Relaxed structures: Sc4NiIn3

In Sc4NiIn3, one In atom in 12 (site 1 of 2) was replaced by Ga, Sn or Pb. All runs used one cell of 32 atoms, in which the atoms and the lattice relaxed.

Sc4NiIn3 (P4/mmm), spin-polarized, relaxed in r2SCAN:
{"group": "P4/mmm", "cell": {"a": 3.206, "c": 16.083}, "sites": [["In", "1d", 0.5, 0.5, 0.5], ["In", "2h", 0.5, 0.5, 0.2311], ["Ni", "1c", 0.5, 0.5, 0], ["Sc", "2g", 0, 0, 0.0938], ["Sc", "2g", 0, 0, 0.3648]]}

Ga substituting for In (site 1 of 2) in Sc4NiIn3 (P4/mmm), 1 in 12, spin-polarized, relaxed in r2SCAN:
{"group": "I4/mmm", "cell": {"a": 6.397, "c": 31.969}, "sites": [["Ga", "2b", 0, 0, 0.5], ["In", "2a", 0, 0, 0], ["In", "4c", 0, 0.5, 0], ["In", "4e", 0, 0, 0.1327], ["In", "4e", 0, 0, 0.3652], ["In", "8g", 0, 0.5, 0.1336], ["Ni", "4d", 0, 0.5, 0.25], ["Ni", "4e", 0, 0, 0.2556], ["Sc", "16m", 0.2466, 0.2466, 0.4339], ["Sc", "16m", 0.2468, 0.2468, 0.2027]]}

Ga substituting for In (site 1 of 2) in Sc4NiIn3 (P4/mmm), 1 in 12, spin-polarized, relaxed in PBEsol:
{"group": "I4/mmm", "cell": {"a": 6.355, "c": 31.444}, "sites": [["Ga", "2b", 0, 0, 0.5], ["In", "2a", 0, 0, 0], ["In", "4c", 0, 0.5, 0], ["In", "4e", 0, 0, 0.1322], ["In", "4e", 0, 0, 0.3654], ["In", "8g", 0, 0.5, 0.1332], ["Ni", "4d", 0, 0.5, 0.25], ["Ni", "4e", 0, 0, 0.2559], ["Sc", "16m", 0.2461, 0.2461, 0.4344], ["Sc", "16m", 0.2467, 0.2467, 0.2023]]}

Sn substituting for In (site 1 of 2) in Sc4NiIn3 (P4/mmm), 1 in 12, spin-polarized, relaxed in r2SCAN:
{"group": "I4/mmm", "cell": {"a": 6.395, "c": 32.337}, "sites": [["In", "2a", 0, 0, 0], ["In", "4c", 0, 0.5, 0], ["In", "4e", 0, 0, 0.1355], ["In", "4e", 0, 0, 0.3659], ["In", "8g", 0, 0.5, 0.1347], ["Ni", "4d", 0, 0.5, 0.25], ["Ni", "4e", 0, 0, 0.2445], ["Sc", "16m", 0.2471, 0.2471, 0.2968], ["Sc", "16m", 0.2497, 0.2497, 0.068], ["Sn", "2b", 0, 0, 0.5]]}

Sn substituting for In (site 1 of 2) in Sc4NiIn3 (P4/mmm), 1 in 12, spin-polarized, relaxed in PBEsol:
{"group": "I4/mmm", "cell": {"a": 6.355, "c": 31.777}, "sites": [["In", "2a", 0, 0, 0], ["In", "4c", 0, 0.5, 0], ["In", "4e", 0, 0, 0.1348], ["In", "4e", 0, 0, 0.3664], ["In", "8g", 0, 0.5, 0.1342], ["Ni", "4d", 0, 0.5, 0.25], ["Ni", "4e", 0, 0, 0.2456], ["Sc", "16m", 0.2478, 0.2478, 0.2972], ["Sc", "16m", 0.2499, 0.2499, 0.0673], ["Sn", "2b", 0, 0, 0.5]]}

Pb substituting for In (site 1 of 2) in Sc4NiIn3 (P4/mmm), 1 in 12, spin-polarized, relaxed in r2SCAN:
{"group": "I4/mmm", "cell": {"a": 6.404, "c": 32.389}, "sites": [["In", "2a", 0, 0, 0], ["In", "4c", 0, 0.5, 0], ["In", "4e", 0, 0, 0.136], ["In", "4e", 0, 0, 0.3658], ["In", "8g", 0, 0.5, 0.135], ["Ni", "4d", 0, 0.5, 0.25], ["Ni", "4e", 0, 0, 0.2443], ["Pb", "2b", 0, 0, 0.5], ["Sc", "16m", 0.2469, 0.2469, 0.2967], ["Sc", "16m", 0.2486, 0.2486, 0.0686]]}

Pb substituting for In (site 1 of 2) in Sc4NiIn3 (P4/mmm), 1 in 12, spin-polarized, relaxed in PBEsol:
{"group": "I4/mmm", "cell": {"a": 6.36, "c": 31.883}, "sites": [["In", "2a", 0, 0, 0], ["In", "4c", 0, 0.5, 0], ["In", "4e", 0, 0, 0.1354], ["In", "4e", 0, 0, 0.3662], ["In", "8g", 0, 0.5, 0.1347], ["Ni", "4d", 0, 0.5, 0.25], ["Ni", "4e", 0, 0, 0.2454], ["Pb", "2b", 0, 0, 0.5], ["Sc", "16m", 0.2476, 0.2476, 0.297], ["Sc", "16m", 0.2484, 0.2484, 0.0682]]}
